TaNbPb2S4 (P-3m1)

TaNbPb2S4 was modelled from TaPbS2 (P63/mmc) by making a 2 + 2 superlattice of Ta and Nb (0001) planes (on the ordered crystal's own axes).

Method
Structure relaxed by PBEsol in a DFT program. Relaxed separately: the machine-learned potential PET-OMAD-S.

Computing times, on virtual CPUs of a shared Intel Xeon (Granite Rapids) server
Method | k-points | One run
PBEsol | 11×11×1 | 86 s on 1 CPU
PET-OMAD-S | n/a | under 1 s on 1 CPU
One run is the wall time to compute the 16-atom cell from scratch, at fixed geometry with those k-points, plus any analysis of its bands, orbitals and charges, which differs between methods.

The density of states is a broadened average over interpolated bands, and can be 20% or more from the value at the Fermi level itself. The formation energy's elemental references include the S8 molecule. The k-mesh alone can make changes of about 3% in the density of states, so its trend here is hardly resolved.

Properties
Method | Formation energy (eV/atom) | Volume per atom (Å³) | Density of states within 0.4 eV of E_F (states/eV per atom)
PBEsol | −0.972 | 21.23 | 0.33
PET-OMAD-S | −0.968 | 21.30 | n/a

It has no band gap in PBEsol, and the states at the Fermi level are mainly Pb p, Ta d and Nb d.

Stability
At 0 K, PET-OMAD-S finds a vibration that is very soft or unstable.

Structure
The crystal is trigonal (P-3m1). Its primitive cell in POSCAR format:
TaNbPb2S4
1.0
3.3284 0 0
-1.6642 2.8824 0
0 0 35.4133
S Nb Ta Pb
8 2 2 4
Direct
0 0 0.0818
0 0 0.5813
0 0 0.3317
0 0 0.8314
0 0 0.1686
0 0 0.6683
0 0 0.4187
0 0 0.9182
0.3333 0.6667 0.3752
0.6667 0.3333 0.6248
0.3333 0.6667 0.8748
0.6667 0.3333 0.1252
0 0 0
0 0 0.5
0 0 0.2509
0 0 0.7491